Relaxed structures: Ru2GaP

One point defect at a time was put into Ru2GaP: Ga vacancy; Ru vacancy. The perfect cell has 32 atoms. Its lattice was held, and the atoms relaxed.

Ru2GaP (P4/mmm), relaxed in PBEsol:
{"group": "P4/mmm", "cell": {"a": 2.916, "c": 5.993}, "sites": [["Ga", "1c", 0.5, 0.5, 0], ["P", "1d", 0.5, 0.5, 0.5], ["Ru", "2g", 0, 0, 0.2677]]}

A neutral Ga vacancy in Ru2GaP (P4/mmm), 32-atom cell, relaxed in r2SCAN:
{"group": "I4/mmm", "cell": {"a": 8.284, "c": 12.011}, "sites": [["Ga", "2b", 0, 0, 0.5], ["Ga", "4c", 0, 0.5, 0], ["Ga", "8h", 0.2426, 0.2426, 0], ["P", "4d", 0, 0.5, 0.25], ["P", "4e", 0, 0, 0.2383], ["P", "8f", 0.25, 0.25, 0.25], ["Ru", "16n", 0, 0.249, 0.3673], ["Ru", "16n", 0, 0.252, 0.1363]]}

A neutral Ga vacancy in Ru2GaP (P4/mmm), 32-atom cell, relaxed in PBEsol:
{"group": "I4/mmm", "cell": {"a": 8.247, "c": 11.986}, "sites": [["Ga", "2b", 0, 0, 0.5], ["Ga", "4c", 0, 0.5, 0], ["Ga", "8h", 0.2424, 0.2424, 0], ["P", "4d", 0, 0.5, 0.25], ["P", "4e", 0, 0, 0.2406], ["P", "8f", 0.25, 0.25, 0.25], ["Ru", "16n", 0, 0.2488, 0.3674], ["Ru", "16n", 0, 0.2517, 0.1361]]}

A neutral Ru vacancy in Ru2GaP (P4/mmm), 32-atom cell, relaxed in r2SCAN:
{"group": "I4mm", "cell": {"a": 8.284, "c": 12.011}, "sites": [["Ga", "8d", 0, 0.237, 0.0058], ["Ga", "8d", 0, 0.2504, 0.4989], ["P", "8d", 0, 0.249, 0.2464], ["P", "8d", 0, 0.2521, 0.7522], ["Ru", "2a", 0, 0, 0.3538], ["Ru", "2a", 0, 0, 0.6306], ["Ru", "2a", 0, 0, 0.8603], ["Ru", "4b", 0, 0.5, 0.1314], ["Ru", "4b", 0, 0.5, 0.3644], ["Ru", "8c", 0.2488, 0.2488, 0.8674], ["Ru", "8c", 0.2499, 0.2499, 0.6367]]}

A neutral Ru vacancy in Ru2GaP (P4/mmm), 32-atom cell, relaxed in PBEsol:
{"group": "I4mm", "cell": {"a": 8.247, "c": 11.986}, "sites": [["Ga", "8d", 0, 0.2369, 0.0056], ["Ga", "8d", 0, 0.2505, 0.4989], ["P", "8d", 0, 0.2488, 0.2469], ["P", "8d", 0, 0.2522, 0.7518], ["Ru", "2a", 0, 0, 0.3552], ["Ru", "2a", 0, 0, 0.6311], ["Ru", "2a", 0, 0, 0.8603], ["Ru", "4b", 0, 0.5, 0.1317], ["Ru", "4b", 0, 0.5, 0.365], ["Ru", "8c", 0.249, 0.249, 0.8672], ["Ru", "8c", 0.2498, 0.2498, 0.6362]]}
